Mg4SnSiO8 (I-4)

Mg4SnSiO8 was modelled from Zn4SnSiO8 (I-4; itself made from Zn2SiO4 by substitution) by replacing Zn by Mg.

PBEsol: plane-wave DFT (VASP), gave the structure
MACE-MPA-0: machine-learned potential, relaxed for itself

Computing times, on virtual CPUs of a shared server
Method | k-points | One run
PBEsol (VASP) | 6×6×6 | 3.9 min on 1 CPU
MACE-MPA-0 | n/a | under 1 s on 1 CPU
One run is the wall time to compute the 14-atom cell from scratch, at fixed geometry with those k-points, plus any analysis of its bands, orbitals and charges, which differs between methods.

Property | PBEsol | MACE-MPA-0
Band gap (eV) | 2.82 | n/a
Formation energy (eV/atom) | −2.509 | −2.581
Volume per atom (Å³) | 12.50 | 12.92
Bulk modulus (GPa) | n/a | 102
Harmonic-mean electron mass (m_e) | 0.375 | n/a

In PBEsol the gap is nearly direct; the valence edge is mainly O p; the conduction edge is mainly O s, Sn s and O p.

At 0 K, MACE-MPA-0 finds no imaginary vibration at the zone centre.

The crystal is tetragonal (I-4). Its primitive cell in fractional coordinates:
a, b, c = 6.107, 6.107, 6.107 Å; α, β, γ = 107.99°, 107.99°, 112.48°
O 0.4408 0.645 0.7603
O 0.3194 0.5592 0.2042
O 0.4234 0.1368 0.3262
O 0.9028 0.5766 0.7134
O 0.8632 0.1894 0.2866
O 0.355 0.1152 0.7958
O 0.8848 0.6806 0.2397
O 0.8106 0.0972 0.6738
Si 0.75 0.25 0.5
Mg 0.9664 0.8612 0.6026
Mg 0.2585 0.3638 0.3974
Mg 0.1388 0.7415 0.1053
Mg 0.6362 0.0336 0.8947
Sn 0.5 0.5 0

Mg has 4 O at 1.94 to 2.02 Å; Si has 4 O at 1.66 Å; Sn has 4 O at 1.94 Å.